Relaxed structures: WO2

In WO2, every W atom was replaced by Ti, V or Sn. Each began in the structure of WO2, and the atoms and the lattice relaxed within its symmetry.

WO2 (Fm-3m), relaxed in r2SCAN (VASP):
{"group": "Fm-3m", "cell": {"a": 4.918}, "sites": [["O", "8c", 0.25, 0.25, 0.25], ["W", "4a", 0, 0, 0]]}

WO2 (Fm-3m), relaxed in LDA+U (GPAW):
{"group": "Fm-3m", "cell": {"a": 4.84}, "sites": [["O", "8c", 0.25, 0.25, 0.25], ["W", "4a", 0, 0, 0]]}

WO2 (Fm-3m), relaxed in vdW-DF2 (VASP):
{"group": "Fm-3m", "cell": {"a": 5.053}, "sites": [["O", "8c", 0.25, 0.25, 0.25], ["W", "4a", 0, 0, 0]]}

TiO2 (Fm-3m), unstable to distortion according to a learned potential, relaxed in r2SCAN (VASP):
{"group": "Fm-3m", "cell": {"a": 4.803}, "sites": [["O", "8c", 0.25, 0.25, 0.25], ["Ti", "4a", 0, 0, 0]]}

TiO2 (Fm-3m), unstable to distortion according to a learned potential, relaxed in LDA+U (GPAW):
{"group": "Fm-3m", "cell": {"a": 4.742}, "sites": [["O", "8c", 0.25, 0.25, 0.25], ["Ti", "4a", 0, 0, 0]]}

TiO2 (Fm-3m), unstable to distortion according to a learned potential, relaxed in vdW-DF2 (VASP):
{"group": "Fm-3m", "cell": {"a": 4.911}, "sites": [["O", "8c", 0.25, 0.25, 0.25], ["Ti", "4a", 0, 0, 0]]}

VO2 (Fm-3m), spin-polarized, unstable to distortion according to a learned potential, relaxed in r2SCAN (VASP):
{"group": "Fm-3m", "cell": {"a": 4.718}, "sites": [["O", "8c", 0.25, 0.25, 0.25], ["V", "4a", 0, 0, 0]]}

VO2 (Fm-3m), spin-polarized, unstable to distortion according to a learned potential, relaxed in LDA+U (GPAW):
{"group": "Fm-3m", "cell": {"a": 4.688}, "sites": [["O", "8c", 0.25, 0.25, 0.25], ["V", "4a", 0, 0, 0]]}

VO2 (Fm-3m), spin-polarized, unstable to distortion according to a learned potential, relaxed in vdW-DF2 (VASP):
{"group": "Fm-3m", "cell": {"a": 4.834}, "sites": [["O", "8c", 0.25, 0.25, 0.25], ["V", "4a", 0, 0, 0]]}

SnO2 (Fm-3m), unstable to distortion according to a learned potential, relaxed in r2SCAN (VASP):
{"group": "Fm-3m", "cell": {"a": 5.077}, "sites": [["O", "8c", 0.25, 0.25, 0.25], ["Sn", "4a", 0, 0, 0]]}

SnO2 (Fm-3m), unstable to distortion according to a learned potential, relaxed in LDA+U (GPAW):
{"group": "Fm-3m", "cell": {"a": 5.025}, "sites": [["O", "8c", 0.25, 0.25, 0.25], ["Sn", "4a", 0, 0, 0]]}

SnO2 (Fm-3m), unstable to distortion according to a learned potential, relaxed in vdW-DF2 (VASP):
{"group": "Fm-3m", "cell": {"a": 5.248}, "sites": [["O", "8c", 0.25, 0.25, 0.25], ["Sn", "4a", 0, 0, 0]]}

VO2 (Fm-3m), held on the lattice of WO2, spin-polarized, relaxed in r2SCAN (VASP):
{"group": "Fm-3m", "cell": {"a": 4.918}, "sites": [["O", "8c", 0.25, 0.25, 0.25], ["V", "4a", 0, 0, 0]]}

VO2 (Fm-3m), held on the lattice of WO2, spin-polarized, relaxed in PBEsol (VASP):
{"group": "Fm-3m", "cell": {"a": 4.895}, "sites": [["O", "8c", 0.25, 0.25, 0.25], ["V", "4a", 0, 0, 0]]}

VO2 (Fm-3m), held on the lattice of WO2, spin-polarized, relaxed in LDA+U (GPAW):
{"group": "Fm-3m", "cell": {"a": 4.84}, "sites": [["O", "8c", 0.25, 0.25, 0.25], ["V", "4a", 0, 0, 0]]}

VO2 (Fm-3m), held on the lattice of WO2, spin-polarized, relaxed in vdW-DF2 (VASP):
{"group": "Fm-3m", "cell": {"a": 5.053}, "sites": [["O", "8c", 0.25, 0.25, 0.25], ["V", "4a", 0, 0, 0]]}
